Relaxed structures: AlPb2NbO6

In AlPb2NbO6, every Pb atom was replaced by Sr or Sn. Each began in the structure of AlPb2NbO6, and the atoms and the lattice relaxed within its symmetry.

AlSn2NbO6 (Amm2), unstable to distortion according to a learned potential, relaxed in r2SCAN (VASP):
{"group": "Amm2", "cell": {"a": 7.684, "b": 5.667, "c": 5.772}, "sites": [["Al", "2a", 0, 0, 0.5014], ["Nb", "2b", 0.5, 0, 0.4906], ["O", "4c", 0.2435, 0, 0.561], ["O", "4d", 0, 0.2346, 0.8146], ["O", "4e", 0.5, 0.2463, 0.7901], ["Sn", "4c", 0.2156, 0, 0.9454]]}

AlSn2NbO6 (Amm2), unstable to distortion according to a learned potential, relaxed in PBEsol (VASP):
{"group": "Amm2", "cell": {"a": 7.724, "b": 5.603, "c": 5.674}, "sites": [["Al", "2a", 0, 0, 0.5094], ["Nb", "2b", 0.5, 0, 0.4958], ["O", "4c", 0.2451, 0, 0.5558], ["O", "4d", 0, 0.2352, 0.8056], ["O", "4e", 0.5, 0.2428, 0.7886], ["Sn", "4c", 0.2164, 0, 0.9544]]}
